Relaxed structures: CsGeSbBr6

In CsGeSbBr6, every Br atom was replaced by Cl or I. Each began in the structure of CsGeSbBr6, and the atoms and the lattice relaxed within its symmetry.

CsGeSbBr6 (P312), relaxed in r2SCAN+D3(BJ) (our DFT code):
{"group": "P312", "cell": {"a": 7.185, "c": 8.103}, "sites": [["Br", "6l", 0.0009, 0.3688, 0.2968], ["Cs", "1a", 0, 0, 0], ["Ge", "1d", "1/3", "2/3", 0.5], ["Sb", "1f", "2/3", "1/3", 0.5]]}

CsGeSbBr6 (P312), relaxed in LDA (CP2K):
{"group": "P312", "cell": {"a": 7.129, "c": 7.701}, "sites": [["Br", "6l", 0.0037, 0.3797, 0.2838], ["Cs", "1a", 0, 0, 0], ["Ge", "1d", "1/3", "2/3", 0.5], ["Sb", "1f", "2/3", "1/3", 0.5]]}

CsGeSbCl6 (P312), unstable to distortion according to a learned potential, relaxed in LDA (CP2K):
{"group": "P312", "cell": {"a": 6.765, "c": 7.475}, "sites": [["Cl", "6l", 0.0028, 0.3763, 0.2913], ["Cs", "1a", 0, 0, 0], ["Ge", "1d", "1/3", "2/3", 0.5], ["Sb", "1f", "2/3", "1/3", 0.5]]}

CsGeSbI6 (P312), relaxed in r2SCAN+D3(BJ) (our DFT code):
{"group": "P312", "cell": {"a": 7.663, "c": 8.653}, "sites": [["Cs", "1a", 0, 0, 0], ["Ge", "1d", "1/3", "2/3", 0.5], ["I", "6l", 0.0031, 0.365, 0.2965], ["Sb", "1f", "2/3", "1/3", 0.5]]}

CsGeSbI6 (P312), relaxed in LDA (CP2K) (doubtful: it relaxed to a cell whose proportions differ from the given one's by over 8%):
{"group": "P312", "cell": {"a": 7.75, "c": 7.657}, "sites": [["Cs", "1a", 0, 0, 0], ["Ge", "1d", "1/3", "2/3", 0.5], ["I", "6l", 0.005, 0.3979, 0.2627], ["Sb", "1f", "2/3", "1/3", 0.5]]}

CsGeSbCl6 (P312), held on the lattice of CsGeSbBr6, relaxed in LDA (CP2K):
{"group": "P312", "cell": {"a": 7.126, "c": 7.726}, "sites": [["Cl", "6l", 0.3792, 0.0001, 0.3061], ["Cs", "1a", 0, 0, 0], ["Ge", "1d", "1/3", "2/3", 0.5], ["Sb", "1f", "2/3", "1/3", 0.5]]}
